Zr5Co3B (P63/mcm)

The starting structure is that of Zr5Al3C (P63/mcm), with Al replaced by Co, and C replaced by B.

Method
VASP relaxed the atoms and the lattice in PBE, with PBE PAW potentials (B, Co, Zr_sv), a 520 eV cutoff, Gaussian smearing of 0.1 eV and 4×4×5 k-points along the computed cell's own vectors. The spins are collinear and spin–orbit coupling is left out, so no moment has an orbital part. An atom's moment is the part within a sphere round it, so the atoms' moments needn't add up to the cell's.

Computing times, on virtual CPUs of a shared Intel Xeon server
Method | k-points | Work | Runs | Total CPU time
PBE (VASP) | 4×4×5 | 1 cell of 18 atoms, relaxed | 6 | 3 h
A total includes any relaxation, mostly from another method's geometry, and further runs for band edges, spin states, other properties or references, whose cells and meshes can differ.

The PBE formation energy is against the pure elements, each relaxed by the same method, and has no fitted corrections. In a test on known compounds, such values lay typically 0.05 eV per atom from measured enthalpies, and over 0.18 in one case of ten. It doesn't show whether the crystal is stable against other compounds.

Structure
The crystal is hexagonal (P63/mcm). Its 18-atom cell in fractional coordinates:
a, b, c = 7.781, 7.781, 5.717 Å; α, β, γ = 90°, 90°, 120°
B 0 0 0.5
B 0 0 0
Co 0 0.41 0.75
Co 0.59 0.59 0.75
Co 0.41 0 0.75
Co 0 0.59 0.25
Co 0.41 0.41 0.25
Co 0.59 0 0.25
Zr 0.3333 0.6667 0.5
Zr 0.6667 0.3333 0.5
Zr 0 0.7541 0.75
Zr 0.2459 0.2459 0.75
Zr 0.7541 0 0.75
Zr 0.3333 0.6667 0
Zr 0.6667 0.3333 0
Zr 0 0.2459 0.25
Zr 0.7541 0.7541 0.25
Zr 0.2459 0 0.25

Spin moments in μB, in the same order of atoms:
PBE: 0.00 0.00 0.00 0.00 0.00 0.00 0.00 0.00 0.00 0.00 0.00 0.00 0.00 0.00 0.00 0.00 0.00 0.00

Results
Property | Method and value
Net spin moment of the 18-atom cell | PBE gives 0.00 μB
Formation energy | PBE gives −0.256 eV/atom
Volume | PBE gives 16.65 Å³ per atom

In PBE the state given has no atom with a moment of 0.1 μB or more, and no gap or one of under 0.1 eV. Its spins started with sizes of 2.5 μB on Co. The crystal was first relaxed from a start with parallel spins, and two other patterns of signs were then tried at that geometry. Both ended with much the same moments as the first. An order that wasn't tried may lie lower. The relaxation kept the symmetry of the atoms and their starting spins. Any distortions of under 0.02 Å were then averaged out.